Relaxed structures: IrCuAl4

In IrCuAl4, every Ir atom was replaced by Ru, Rh or Ag. Each began in the structure of IrCuAl4, and the atoms and the lattice relaxed within its symmetry.

IrCuAl4 (P4/mcc), relaxed in rev-vdW-DF2 (VASP):
{"group": "P4/mcc", "cell": {"a": 5.883, "c": 5.43}, "sites": [["Al", "8m", 0.1726, 0.3293, 0], ["Cu", "2a", 0, 0, 0.25], ["Ir", "2c", 0.5, 0.5, 0.25]]}

IrCuAl4 (P4/mcc), relaxed in OFR2 (VASP):
{"group": "P4/mcc", "cell": {"a": 5.829, "c": 5.438}, "sites": [["Al", "8m", 0.1786, 0.3207, 0], ["Cu", "2a", 0, 0, 0.25], ["Ir", "2c", 0.5, 0.5, 0.25]]}

IrCuAl4 (P4/mcc), relaxed in r2SCAN (our DFT code):
{"group": "P4/mcc", "cell": {"a": 5.845, "c": 5.442}, "sites": [["Al", "8m", 0.1808, 0.3192, 0], ["Cu", "2a", 0, 0, 0.25], ["Ir", "2c", 0.5, 0.5, 0.25]]}

IrCuAl4 (P4/mcc), relaxed in HSE06 (our DFT code):
{"group": "P4/mcc", "cell": {"a": 5.881, "c": 5.432}, "sites": [["Al", "8m", 0.1811, 0.3249, 0], ["Cu", "2a", 0, 0, 0.25], ["Ir", "2c", 0.5, 0.5, 0.25]]}

IrCuAl4 (P4/mcc), relaxed in vdW-DF-cx (SIESTA):
{"group": "P4/mcc", "cell": {"a": 5.934, "c": 5.34}, "sites": [["Al", "8m", 0.1685, 0.3347, 0], ["Cu", "2a", 0, 0, 0.25], ["Ir", "2c", 0.5, 0.5, 0.25]]}

RuCuAl4 (P4/mcc), relaxed in rev-vdW-DF2 (VASP):
{"group": "P4/mcc", "cell": {"a": 5.856, "c": 5.488}, "sites": [["Al", "8m", 0.1837, 0.3224, 0], ["Cu", "2a", 0, 0, 0.25], ["Ru", "2c", 0.5, 0.5, 0.25]]}

RhCuAl4 (P4/mcc), relaxed in rev-vdW-DF2 (VASP):
{"group": "P4/mcc", "cell": {"a": 5.881, "c": 5.374}, "sites": [["Al", "8m", 0.1758, 0.3275, 0], ["Cu", "2a", 0, 0, 0.25], ["Rh", "2c", 0.5, 0.5, 0.25]]}

RhCuAl4 (P4/mcc), relaxed in r2SCAN (our DFT code):
{"group": "P4/mcc", "cell": {"a": 5.845, "c": 5.369}, "sites": [["Al", "8m", 0.1817, 0.3199, 0], ["Cu", "2a", 0, 0, 0.25], ["Rh", "2c", 0.5, 0.5, 0.25]]}

RhCuAl4 (P4/mcc), relaxed in HSE06 (our DFT code):
{"group": "P4/mcc", "cell": {"a": 5.871, "c": 5.377}, "sites": [["Al", "8m", 0.1834, 0.3231, 0], ["Cu", "2a", 0, 0, 0.25], ["Rh", "2c", 0.5, 0.5, 0.25]]}

AgCuAl4 (P4/mcc), relaxed in rev-vdW-DF2 (VASP):
{"group": "P4/mcc", "cell": {"a": 6.166, "c": 5.131}, "sites": [["Ag", "2c", 0.5, 0.5, 0.25], ["Al", "8m", 0.1393, 0.3328, 0], ["Cu", "2a", 0, 0, 0.25]]}

AgCuAl4 (P4/mcc), relaxed in OFR2 (VASP):
{"group": "P4/mcc", "cell": {"a": 6.113, "c": 5.072}, "sites": [["Ag", "2c", 0.5, 0.5, 0.25], ["Al", "8m", 0.1395, 0.3318, 0], ["Cu", "2a", 0, 0, 0.25]]}

AgCuAl4 (P4/mcc), relaxed in r2SCAN (our DFT code):
{"group": "P4/mcc", "cell": {"a": 6.129, "c": 5.086}, "sites": [["Ag", "2c", 0.5, 0.5, 0.25], ["Al", "8m", 0.1393, 0.3312, 0], ["Cu", "2a", 0, 0, 0.25]]}

AgCuAl4 (P4/mcc), relaxed in HSE06 (our DFT code):
{"group": "P4/mcc", "cell": {"a": 6.169, "c": 5.124}, "sites": [["Ag", "2c", 0.5, 0.5, 0.25], ["Al", "8m", 0.1391, 0.3325, 0], ["Cu", "2a", 0, 0, 0.25]]}

AgCuAl4 (P4/mcc), relaxed in vdW-DF-cx (SIESTA):
{"group": "P4/mcc", "cell": {"a": 6.184, "c": 5.127}, "sites": [["Ag", "2c", 0.5, 0.5, 0.25], ["Al", "8m", 0.1396, 0.3333, 0], ["Cu", "2a", 0, 0, 0.25]]}

AgCuAl4 (P4/mcc), held on the lattice of IrCuAl4, relaxed in PBEsol (our DFT code):
{"group": "P4/mcc", "cell": {"a": 5.864, "c": 5.359}, "sites": [["Ag", "2c", 0.5, 0.5, 0.25], ["Al", "8m", 0.1449, 0.3266, 0], ["Cu", "2a", 0, 0, 0.25]]}

AgCuAl4 (P4/mcc), held on the lattice of IrCuAl4, relaxed in rev-vdW-DF2 (VASP):
{"group": "P4/mcc", "cell": {"a": 5.883, "c": 5.43}, "sites": [["Ag", "2c", 0.5, 0.5, 0.25], ["Al", "8m", 0.1438, 0.3269, 0], ["Cu", "2a", 0, 0, 0.25]]}

AgCuAl4 (P4/mcc), held on the lattice of IrCuAl4, relaxed in r2SCAN (our DFT code):
{"group": "P4/mcc", "cell": {"a": 5.845, "c": 5.442}, "sites": [["Ag", "2c", 0.5, 0.5, 0.25], ["Al", "8m", 0.1459, 0.3241, 0], ["Cu", "2a", 0, 0, 0.25]]}

AgCuAl4 (P4/mcc), held on the lattice of IrCuAl4, relaxed in HSE06 (our DFT code):
{"group": "P4/mcc", "cell": {"a": 5.879, "c": 5.435}, "sites": [["Ag", "2c", 0.5, 0.5, 0.25], ["Al", "8m", 0.1443, 0.3259, 0], ["Cu", "2a", 0, 0, 0.25]]}
